Relaxed structures: Ga2Al4N3P3

In Ga2Al4N3P3, every Al atom was replaced by B, Sc or Sb. Each began in the structure of Ga2Al4N3P3, and the atoms and the lattice relaxed within its symmetry.

Ga2Al4N3P3 (P3m1), relaxed in PBEsol (our DFT code):
{"group": "P3m1", "cell": {"a": 3.493, "c": 17.129}, "sites": [["Al", "1b", "1/3", "2/3", 0.0154], ["Al", "1b", "1/3", "2/3", 0.3495], ["Al", "1c", "2/3", "1/3", 0.2119], ["Al", "1c", "2/3", "1/3", 0.4852], ["Ga", "1b", "1/3", "2/3", 0.6261], ["Ga", "1c", "2/3", "1/3", 0.8214], ["N", "1b", "1/3", "2/3", 0.4585], ["N", "1c", "2/3", "1/3", 0.3226], ["N", "1c", "2/3", "1/3", 0.5953], ["P", "1b", "1/3", "2/3", 0.1527], ["P", "1b", "1/3", "2/3", 0.7644], ["P", "1c", "2/3", "1/3", 0.9571]]}

Ga2Al4N3P3 (P3m1), relaxed in rev-vdW-DF2 (VASP):
{"group": "P3m1", "cell": {"a": 3.51, "c": 17.222}, "sites": [["Al", "1b", "1/3", "2/3", 0.0153], ["Al", "1b", "1/3", "2/3", 0.349], ["Al", "1c", "2/3", "1/3", 0.2108], ["Al", "1c", "2/3", "1/3", 0.4855], ["Ga", "1b", "1/3", "2/3", 0.6273], ["Ga", "1c", "2/3", "1/3", 0.8221], ["N", "1b", "1/3", "2/3", 0.4579], ["N", "1c", "2/3", "1/3", 0.3212], ["N", "1c", "2/3", "1/3", 0.5953], ["P", "1b", "1/3", "2/3", 0.1522], ["P", "1b", "1/3", "2/3", 0.7654], ["P", "1c", "2/3", "1/3", 0.958]]}

Ga2Al4N3P3 (P3m1), relaxed in GAM (VASP):
{"group": "P3m1", "cell": {"a": 3.54, "c": 17.166}, "sites": [["Al", "1b", "1/3", "2/3", 0.0154], ["Al", "1b", "1/3", "2/3", 0.3477], ["Al", "1c", "2/3", "1/3", 0.2087], ["Al", "1c", "2/3", "1/3", 0.4849], ["Ga", "1b", "1/3", "2/3", 0.6292], ["Ga", "1c", "2/3", "1/3", 0.8232], ["N", "1b", "1/3", "2/3", 0.4562], ["N", "1c", "2/3", "1/3", 0.3191], ["N", "1c", "2/3", "1/3", 0.5948], ["P", "1b", "1/3", "2/3", 0.1525], ["P", "1b", "1/3", "2/3", 0.7677], ["P", "1c", "2/3", "1/3", 0.9607]]}

Ga2Al4N3P3 (P3m1), relaxed in r2SCAN+SOC (our DFT code):
{"group": "P3m1", "cell": {"a": 3.502, "c": 17.108}, "sites": [["Al", "1b", "1/3", "2/3", 0.0148], ["Al", "1b", "1/3", "2/3", 0.3495], ["Al", "1c", "2/3", "1/3", 0.211], ["Al", "1c", "2/3", "1/3", 0.4858], ["Ga", "1b", "1/3", "2/3", 0.6272], ["Ga", "1c", "2/3", "1/3", 0.8213], ["N", "1b", "1/3", "2/3", 0.4581], ["N", "1c", "2/3", "1/3", 0.3215], ["N", "1c", "2/3", "1/3", 0.5954], ["P", "1b", "1/3", "2/3", 0.1525], ["P", "1b", "1/3", "2/3", 0.7652], ["P", "1c", "2/3", "1/3", 0.9576]]}

Ga2Al4N3P3 (P3m1), relaxed in HSE06 (our DFT code):
{"group": "P3m1", "cell": {"a": 3.499, "c": 17.11}, "sites": [["Al", "1b", "1/3", "2/3", 0.0153], ["Al", "1b", "1/3", "2/3", 0.3496], ["Al", "1c", "2/3", "1/3", 0.2116], ["Al", "1c", "2/3", "1/3", 0.4854], ["Ga", "1b", "1/3", "2/3", 0.6262], ["Ga", "1c", "2/3", "1/3", 0.8212], ["N", "1b", "1/3", "2/3", 0.458], ["N", "1c", "2/3", "1/3", 0.322], ["N", "1c", "2/3", "1/3", 0.5949], ["P", "1b", "1/3", "2/3", 0.1531], ["P", "1b", "1/3", "2/3", 0.7646], ["P", "1c", "2/3", "1/3", 0.958]]}

Ga2Al4N3P3 (P3m1), relaxed in HSEsol (our DFT code):
{"group": "P3m1", "cell": {"a": 3.477, "c": 17.033}, "sites": [["Al", "1b", "1/3", "2/3", 0.0151], ["Al", "1b", "1/3", "2/3", 0.3498], ["Al", "1c", "2/3", "1/3", 0.2119], ["Al", "1c", "2/3", "1/3", 0.4856], ["Ga", "1b", "1/3", "2/3", 0.6262], ["Ga", "1c", "2/3", "1/3", 0.8209], ["N", "1b", "1/3", "2/3", 0.4585], ["N", "1c", "2/3", "1/3", 0.3224], ["N", "1c", "2/3", "1/3", 0.5953], ["P", "1b", "1/3", "2/3", 0.1529], ["P", "1b", "1/3", "2/3", 0.7643], ["P", "1c", "2/3", "1/3", 0.9572]]}

Ga2Al4N3P3 (P3m1), relaxed in vdW-DF (SIESTA):
{"group": "P3m1", "cell": {"a": 3.578, "c": 17.503}, "sites": [["Al", "1b", "1/3", "2/3", 0.016], ["Al", "1b", "1/3", "2/3", 0.3484], ["Al", "1c", "2/3", "1/3", 0.2095], ["Al", "1c", "2/3", "1/3", 0.485], ["Ga", "1b", "1/3", "2/3", 0.6275], ["Ga", "1c", "2/3", "1/3", 0.8232], ["N", "1b", "1/3", "2/3", 0.4567], ["N", "1c", "2/3", "1/3", 0.3197], ["N", "1c", "2/3", "1/3", 0.5943], ["P", "1b", "1/3", "2/3", 0.1528], ["P", "1b", "1/3", "2/3", 0.7663], ["P", "1c", "2/3", "1/3", 0.9605]]}

Ga2B4N3P3 (P3m1), unstable to distortion according to a learned potential, relaxed in r2SCAN (our DFT code):
{"group": "P3m1", "cell": {"a": 2.907, "c": 18.335}, "sites": [["B", "1b", "1/3", "2/3", 0.0749], ["B", "1b", "1/3", "2/3", 0.3413], ["B", "1c", "2/3", "1/3", 0.2264], ["B", "1c", "2/3", "1/3", 0.4547], ["Ga", "1b", "1/3", "2/3", 0.5817], ["Ga", "1c", "2/3", "1/3", 0.8929], ["N", "1b", "1/3", "2/3", 0.4236], ["N", "1c", "2/3", "1/3", 0.3103], ["N", "1c", "2/3", "1/3", 0.5353], ["P", "1b", "1/3", "2/3", 0.1791], ["P", "1b", "1/3", "2/3", 0.7089], ["P", "1c", "2/3", "1/3", 0.0308]]}

Ga2B4N3P3 (P3m1), unstable to distortion according to a learned potential, relaxed in PBEsol (our DFT code):
{"group": "P3m1", "cell": {"a": 2.884, "c": 18.034}, "sites": [["B", "1b", "1/3", "2/3", 0.0715], ["B", "1b", "1/3", "2/3", 0.3419], ["B", "1c", "2/3", "1/3", 0.2259], ["B", "1c", "2/3", "1/3", 0.457], ["Ga", "1b", "1/3", "2/3", 0.5874], ["Ga", "1c", "2/3", "1/3", 0.8825], ["N", "1b", "1/3", "2/3", 0.4258], ["N", "1c", "2/3", "1/3", 0.3109], ["N", "1c", "2/3", "1/3", 0.5392], ["P", "1b", "1/3", "2/3", 0.1768], ["P", "1b", "1/3", "2/3", 0.7167], ["P", "1c", "2/3", "1/3", 0.0244]]}

Ga2B4N3P3 (P3m1), unstable to distortion according to a learned potential, relaxed in GAM (VASP):
{"group": "P3m1", "cell": {"a": 2.921, "c": 18.955}, "sites": [["B", "1b", "1/3", "2/3", 0.0827], ["B", "1b", "1/3", "2/3", 0.34], ["B", "1c", "2/3", "1/3", 0.2283], ["B", "1c", "2/3", "1/3", 0.4503], ["Ga", "1b", "1/3", "2/3", 0.5743], ["Ga", "1c", "2/3", "1/3", 0.9052], ["N", "1b", "1/3", "2/3", 0.4199], ["N", "1c", "2/3", "1/3", 0.3097], ["N", "1c", "2/3", "1/3", 0.5285], ["P", "1b", "1/3", "2/3", 0.183], ["P", "1b", "1/3", "2/3", 0.6974], ["P", "1c", "2/3", "1/3", 0.0406]]}

Ga2B4N3P3 (P3m1), unstable to distortion according to a learned potential, relaxed in HSE06 (our DFT code):
{"group": "P3m1", "cell": {"a": 2.896, "c": 18.256}, "sites": [["B", "1b", "1/3", "2/3", 0.0746], ["B", "1b", "1/3", "2/3", 0.3411], ["B", "1c", "2/3", "1/3", 0.2266], ["B", "1c", "2/3", "1/3", 0.4544], ["Ga", "1b", "1/3", "2/3", 0.5819], ["Ga", "1c", "2/3", "1/3", 0.8916], ["N", "1b", "1/3", "2/3", 0.4239], ["N", "1c", "2/3", "1/3", 0.3107], ["N", "1c", "2/3", "1/3", 0.5356], ["P", "1b", "1/3", "2/3", 0.1792], ["P", "1b", "1/3", "2/3", 0.7101], ["P", "1c", "2/3", "1/3", 0.0303]]}

Ga2B4N3P3 (P3m1), unstable to distortion according to a learned potential, relaxed in HSEsol (our DFT code):
{"group": "P3m1", "cell": {"a": 2.877, "c": 18.041}, "sites": [["B", "1b", "1/3", "2/3", 0.0725], ["B", "1b", "1/3", "2/3", 0.3414], ["B", "1c", "2/3", "1/3", 0.2261], ["B", "1c", "2/3", "1/3", 0.4556], ["Ga", "1b", "1/3", "2/3", 0.5844], ["Ga", "1c", "2/3", "1/3", 0.8879], ["N", "1b", "1/3", "2/3", 0.425], ["N", "1c", "2/3", "1/3", 0.3108], ["N", "1c", "2/3", "1/3", 0.5378], ["P", "1b", "1/3", "2/3", 0.1778], ["P", "1b", "1/3", "2/3", 0.7134], ["P", "1c", "2/3", "1/3", 0.0273]]}

Ga2Sc4N3P3 (P3m1), unstable to distortion according to a learned potential, relaxed in PBEsol (our DFT code):
{"group": "P3m1", "cell": {"a": 3.671, "c": 18.095}, "sites": [["Ga", "1b", "1/3", "2/3", 0.6305], ["Ga", "1c", "2/3", "1/3", 0.809], ["N", "1b", "1/3", "2/3", 0.4665], ["N", "1c", "2/3", "1/3", 0.3307], ["N", "1c", "2/3", "1/3", 0.605], ["P", "1b", "1/3", "2/3", 0.1486], ["P", "1b", "1/3", "2/3", 0.7618], ["P", "1c", "2/3", "1/3", 0.9385], ["Sc", "1b", "1/3", "2/3", 0.0075], ["Sc", "1b", "1/3", "2/3", 0.3552], ["Sc", "1c", "2/3", "1/3", 0.2152], ["Sc", "1c", "2/3", "1/3", 0.4914]]}

Ga2Sc4N3P3 (P3m1), unstable to distortion according to a learned potential, relaxed in GAM (VASP):
{"group": "P3m1", "cell": {"a": 3.75, "c": 18.224}, "sites": [["Ga", "1b", "1/3", "2/3", 0.6351], ["Ga", "1c", "2/3", "1/3", 0.8121], ["N", "1b", "1/3", "2/3", 0.4644], ["N", "1c", "2/3", "1/3", 0.3261], ["N", "1c", "2/3", "1/3", 0.6053], ["P", "1b", "1/3", "2/3", 0.1475], ["P", "1b", "1/3", "2/3", 0.7661], ["P", "1c", "2/3", "1/3", 0.9423], ["Sc", "1b", "1/3", "2/3", 0.0068], ["Sc", "1b", "1/3", "2/3", 0.3528], ["Sc", "1c", "2/3", "1/3", 0.2103], ["Sc", "1c", "2/3", "1/3", 0.4911]]}

Ga2Sc4N3P3 (P3m1), unstable to distortion according to a learned potential, relaxed in HSE06 (our DFT code):
{"group": "P3m1", "cell": {"a": 3.707, "c": 18.098}, "sites": [["Ga", "1b", "1/3", "2/3", 0.631], ["Ga", "1c", "2/3", "1/3", 0.8088], ["N", "1b", "1/3", "2/3", 0.4664], ["N", "1c", "2/3", "1/3", 0.3298], ["N", "1c", "2/3", "1/3", 0.6052], ["P", "1b", "1/3", "2/3", 0.149], ["P", "1b", "1/3", "2/3", 0.7624], ["P", "1c", "2/3", "1/3", 0.9392], ["Sc", "1b", "1/3", "2/3", 0.0068], ["Sc", "1b", "1/3", "2/3", 0.3552], ["Sc", "1c", "2/3", "1/3", 0.2144], ["Sc", "1c", "2/3", "1/3", 0.4917]]}

Ga2Sc4N3P3 (P3m1), unstable to distortion according to a learned potential, relaxed in HSEsol (our DFT code):
{"group": "P3m1", "cell": {"a": 3.674, "c": 17.998}, "sites": [["Ga", "1b", "1/3", "2/3", 0.6307], ["Ga", "1c", "2/3", "1/3", 0.8084], ["N", "1b", "1/3", "2/3", 0.4668], ["N", "1c", "2/3", "1/3", 0.3304], ["N", "1c", "2/3", "1/3", 0.6054], ["P", "1b", "1/3", "2/3", 0.149], ["P", "1b", "1/3", "2/3", 0.7619], ["P", "1c", "2/3", "1/3", 0.9385], ["Sc", "1b", "1/3", "2/3", 0.0068], ["Sc", "1b", "1/3", "2/3", 0.3555], ["Sc", "1c", "2/3", "1/3", 0.2149], ["Sc", "1c", "2/3", "1/3", 0.4919]]}

Ga2Sb4N3P3 (P3m1), unstable to distortion according to a learned potential, relaxed in PBEsol (our DFT code):
{"group": "P3m1", "cell": {"a": 3.64, "c": 20.696}, "sites": [["Ga", "1b", "1/3", "2/3", 0.6256], ["Ga", "1c", "2/3", "1/3", 0.7838], ["N", "1b", "1/3", "2/3", 0.5145], ["N", "1c", "2/3", "1/3", 0.3991], ["N", "1c", "2/3", "1/3", 0.6094], ["P", "1b", "1/3", "2/3", 0.1404], ["P", "1b", "1/3", "2/3", 0.7426], ["P", "1c", "2/3", "1/3", 0.8999], ["Sb", "1b", "1/3", "2/3", 0.3555], ["Sb", "1b", "1/3", "2/3", 0.9716], ["Sb", "1c", "2/3", "1/3", 0.211], ["Sb", "1c", "2/3", "1/3", 0.5065]]}

Ga2Sb4N3P3 (P3m1), unstable to distortion according to a learned potential, relaxed in rev-vdW-DF2 (VASP):
{"group": "P3m1", "cell": {"a": 3.674, "c": 20.936}, "sites": [["Ga", "1b", "1/3", "2/3", 0.6263], ["Ga", "1c", "2/3", "1/3", 0.7835], ["N", "1b", "1/3", "2/3", 0.5152], ["N", "1c", "2/3", "1/3", 0.3991], ["N", "1c", "2/3", "1/3", 0.6103], ["P", "1b", "1/3", "2/3", 0.1387], ["P", "1b", "1/3", "2/3", 0.7431], ["P", "1c", "2/3", "1/3", 0.8994], ["Sb", "1b", "1/3", "2/3", 0.3567], ["Sb", "1b", "1/3", "2/3", 0.9711], ["Sb", "1c", "2/3", "1/3", 0.2092], ["Sb", "1c", "2/3", "1/3", 0.5075]]}

Ga2Sb4N3P3 (P3m1), unstable to distortion according to a learned potential, relaxed in GAM (VASP):
{"group": "P3m1", "cell": {"a": 3.7, "c": 22.723}, "sites": [["Ga", "1b", "1/3", "2/3", 0.6314], ["Ga", "1c", "2/3", "1/3", 0.7765], ["N", "1b", "1/3", "2/3", 0.5263], ["N", "1c", "2/3", "1/3", 0.4155], ["N", "1c", "2/3", "1/3", 0.6147], ["P", "1b", "1/3", "2/3", 0.1321], ["P", "1b", "1/3", "2/3", 0.7401], ["P", "1c", "2/3", "1/3", 0.8857], ["Sb", "1b", "1/3", "2/3", 0.377], ["Sb", "1b", "1/3", "2/3", 0.9472], ["Sb", "1c", "2/3", "1/3", 0.1928], ["Sb", "1c", "2/3", "1/3", 0.5206]]}

Ga2Sb4N3P3 (P3m1), unstable to distortion according to a learned potential, relaxed in r2SCAN+SOC (our DFT code):
{"group": "P3m1", "cell": {"a": 3.653, "c": 21.551}, "sites": [["Ga", "1b", "1/3", "2/3", 0.627], ["Ga", "1c", "2/3", "1/3", 0.7787], ["N", "1b", "1/3", "2/3", 0.5196], ["N", "1c", "2/3", "1/3", 0.4088], ["N", "1c", "2/3", "1/3", 0.6112], ["P", "1b", "1/3", "2/3", 0.1393], ["P", "1b", "1/3", "2/3", 0.7396], ["P", "1c", "2/3", "1/3", 0.8906], ["Sb", "1b", "1/3", "2/3", 0.3675], ["Sb", "1b", "1/3", "2/3", 0.9589], ["Sb", "1c", "2/3", "1/3", 0.206], ["Sb", "1c", "2/3", "1/3", 0.5128]]}

Ga2Sb4N3P3 (P3m1), unstable to distortion according to a learned potential, relaxed in HSE06 (our DFT code):
{"group": "P3m1", "cell": {"a": 3.635, "c": 21.412}, "sites": [["Ga", "1b", "1/3", "2/3", 0.6259], ["Ga", "1c", "2/3", "1/3", 0.7795], ["N", "1b", "1/3", "2/3", 0.5156], ["N", "1c", "2/3", "1/3", 0.4064], ["N", "1c", "2/3", "1/3", 0.609], ["P", "1b", "1/3", "2/3", 0.1441], ["P", "1b", "1/3", "2/3", 0.7392], ["P", "1c", "2/3", "1/3", 0.8925], ["Sb", "1b", "1/3", "2/3", 0.3651], ["Sb", "1b", "1/3", "2/3", 0.9612], ["Sb", "1c", "2/3", "1/3", 0.2111], ["Sb", "1c", "2/3", "1/3", 0.5103]]}

Ga2Sb4N3P3 (P3m1), unstable to distortion according to a learned potential, relaxed in HSEsol (our DFT code):
{"group": "P3m1", "cell": {"a": 3.601, "c": 20.842}, "sites": [["Ga", "1b", "1/3", "2/3", 0.6256], ["Ga", "1c", "2/3", "1/3", 0.7825], ["N", "1b", "1/3", "2/3", 0.5138], ["N", "1c", "2/3", "1/3", 0.4031], ["N", "1c", "2/3", "1/3", 0.6081], ["P", "1b", "1/3", "2/3", 0.1428], ["P", "1b", "1/3", "2/3", 0.7408], ["P", "1c", "2/3", "1/3", 0.8971], ["Sb", "1b", "1/3", "2/3", 0.3589], ["Sb", "1b", "1/3", "2/3", 0.968], ["Sb", "1c", "2/3", "1/3", 0.2119], ["Sb", "1c", "2/3", "1/3", 0.5075]]}

Ga2Sb4N3P3 (P3m1), unstable to distortion according to a learned potential, relaxed in vdW-DF (SIESTA):
{"group": "P3m1", "cell": {"a": 3.817, "c": 22.259}, "sites": [["Ga", "1b", "1/3", "2/3", 0.6271], ["Ga", "1c", "2/3", "1/3", 0.7785], ["N", "1b", "1/3", "2/3", 0.5255], ["N", "1c", "2/3", "1/3", 0.402], ["N", "1c", "2/3", "1/3", 0.6143], ["P", "1b", "1/3", "2/3", 0.1376], ["P", "1b", "1/3", "2/3", 0.7421], ["P", "1c", "2/3", "1/3", 0.8935], ["Sb", "1b", "1/3", "2/3", 0.362], ["Sb", "1b", "1/3", "2/3", 0.9597], ["Sb", "1c", "2/3", "1/3", 0.2035], ["Sb", "1c", "2/3", "1/3", 0.5143]]}

Ga2Sb4N3P3 (P3m1), held on the lattice of Ga2Al4N3P3, relaxed in r2SCAN (our DFT code):
{"group": "P3m1", "cell": {"a": 3.502, "c": 17.109}, "sites": [["Ga", "1b", "1/3", "2/3", 0.6259], ["Ga", "1c", "2/3", "1/3", 0.7897], ["N", "1b", "1/3", "2/3", 0.5041], ["N", "1c", "2/3", "1/3", 0.3849], ["N", "1c", "2/3", "1/3", 0.6135], ["P", "1b", "1/3", "2/3", 0.1327], ["P", "1b", "1/3", "2/3", 0.7523], ["P", "1c", "2/3", "1/3", 0.9148], ["Sb", "1b", "1/3", "2/3", 0.3372], ["Sb", "1b", "1/3", "2/3", 0.993], ["Sb", "1c", "2/3", "1/3", 0.2138], ["Sb", "1c", "2/3", "1/3", 0.4982]]}

Ga2Sb4N3P3 (P3m1), held on the lattice of Ga2Al4N3P3, relaxed in PBEsol (our DFT code):
{"group": "P3m1", "cell": {"a": 3.494, "c": 17.121}, "sites": [["Ga", "1b", "1/3", "2/3", 0.6255], ["Ga", "1c", "2/3", "1/3", 0.7898], ["N", "1b", "1/3", "2/3", 0.5025], ["N", "1c", "2/3", "1/3", 0.3835], ["N", "1c", "2/3", "1/3", 0.614], ["P", "1b", "1/3", "2/3", 0.1331], ["P", "1b", "1/3", "2/3", 0.752], ["P", "1c", "2/3", "1/3", 0.9149], ["Sb", "1b", "1/3", "2/3", 0.3384], ["Sb", "1b", "1/3", "2/3", 0.9937], ["Sb", "1c", "2/3", "1/3", 0.2148], ["Sb", "1c", "2/3", "1/3", 0.4978]]}

Ga2Sb4N3P3 (P3m1), held on the lattice of Ga2Al4N3P3, relaxed in GAM (VASP):
{"group": "P3m1", "cell": {"a": 3.54, "c": 17.166}, "sites": [["Ga", "1b", "1/3", "2/3", 0.6263], ["Ga", "1c", "2/3", "1/3", 0.7928], ["N", "1b", "1/3", "2/3", 0.5026], ["N", "1c", "2/3", "1/3", 0.3833], ["N", "1c", "2/3", "1/3", 0.6116], ["P", "1b", "1/3", "2/3", 0.1337], ["P", "1b", "1/3", "2/3", 0.7537], ["P", "1c", "2/3", "1/3", 0.9191], ["Sb", "1b", "1/3", "2/3", 0.3345], ["Sb", "1b", "1/3", "2/3", 0.9942], ["Sb", "1c", "2/3", "1/3", 0.2115], ["Sb", "1c", "2/3", "1/3", 0.4966]]}

Ga2Sb4N3P3 (P3m1), held on the lattice of Ga2Al4N3P3, relaxed in HSE06 (our DFT code):
{"group": "P3m1", "cell": {"a": 3.499, "c": 17.109}, "sites": [["Ga", "1b", "1/3", "2/3", 0.6252], ["Ga", "1c", "2/3", "1/3", 0.7897], ["N", "1b", "1/3", "2/3", 0.5033], ["N", "1c", "2/3", "1/3", 0.385], ["N", "1c", "2/3", "1/3", 0.6124], ["P", "1b", "1/3", "2/3", 0.1341], ["P", "1b", "1/3", "2/3", 0.7516], ["P", "1c", "2/3", "1/3", 0.9151], ["Sb", "1b", "1/3", "2/3", 0.3381], ["Sb", "1b", "1/3", "2/3", 0.9931], ["Sb", "1c", "2/3", "1/3", 0.2146], ["Sb", "1c", "2/3", "1/3", 0.4977]]}

Ga2Sb4N3P3 (P3m1), held on the lattice of Ga2Al4N3P3, relaxed in HSEsol (our DFT code):
{"group": "P3m1", "cell": {"a": 3.477, "c": 17.03}, "sites": [["Ga", "1b", "1/3", "2/3", 0.6252], ["Ga", "1c", "2/3", "1/3", 0.7898], ["N", "1b", "1/3", "2/3", 0.503], ["N", "1c", "2/3", "1/3", 0.3848], ["N", "1c", "2/3", "1/3", 0.6125], ["P", "1b", "1/3", "2/3", 0.134], ["P", "1b", "1/3", "2/3", 0.7516], ["P", "1c", "2/3", "1/3", 0.915], ["Sb", "1b", "1/3", "2/3", 0.3383], ["Sb", "1b", "1/3", "2/3", 0.9934], ["Sb", "1c", "2/3", "1/3", 0.2148], ["Sb", "1c", "2/3", "1/3", 0.4977]]}
